Nb4RuAlC2 (P-3m1)

The starting structure is that of Nb2AlC (P6_3/mmc), with 1/2 of the Al replaced by Ru in one ordered arrangement.

Method
The geometry is from r2SCAN (VASP, 520 eV cutoff) under symmetry constraints. Values from LDA (VASP) and the machine-learned potential PET-OMAD-S follow a separate relaxation.

Computing times, on virtual CPUs of a shared server
Method | k-points | One run
r2SCAN (VASP) | 12×12×1 | not given
r2SCAN (GPAW) | 12×12×1 | 15 min on 8 CPUs
LDA (VASP) | 12×12×1 | not given
LAK (VASP) | 12×12×1 | not given
PET-OMAD-S | n/a | under 1 s on 1 CPU
One run is the wall time to compute the 16-atom cell from scratch, at fixed geometry with those k-points, plus any analysis of its bands, orbitals and charges, which differs between methods.

The density of states is a broadened average over interpolated bands, and can be 20% or more from the value at the Fermi level itself. The formation energy's elemental references include diamond-cubic C.

Structure
The crystal is trigonal (P-3m1). Its primitive cell in fractional coordinates:
a, b, c = 3.087, 3.087, 27.476 Å; α, β, γ = 90°, 90°, 120°
C 0 0 0
C 0 0 0.2453
C 0 0 0.5
C 0 0 0.7547
Al 0.3333 0.6667 0.3729
Al 0.6667 0.3333 0.6271
Nb 0.3333 0.6667 0.0459
Nb 0.6667 0.3333 0.2912
Nb 0.6667 0.3333 0.4544
Nb 0.3333 0.6667 0.1993
Nb 0.3333 0.6667 0.5456
Nb 0.6667 0.3333 0.8007
Nb 0.6667 0.3333 0.9541
Nb 0.3333 0.6667 0.7088
Ru 0.6667 0.3333 0.1236
Ru 0.3333 0.6667 0.8764

Properties
Property | Method and value
Formation energy (eV/atom) | r2SCAN gives −0.535, LDA gives −0.480, PET-OMAD-S gives −0.480
Volume per atom (Å³) | r2SCAN gives 14.17, LDA gives 13.70, PET-OMAD-S gives 13.92
Bulk modulus (GPa) | PET-OMAD-S gives 197
Density of states within 0.4 eV of E_F (states/eV per atom) | r2SCAN gives 0.48, LDA gives 0.48

It has no band gap in r2SCAN, and the states at the Fermi level are mainly Nb d and Ru d.

Stability
At 0 K, PET-OMAD-S finds no imaginary vibration in a supercell of 64 atoms.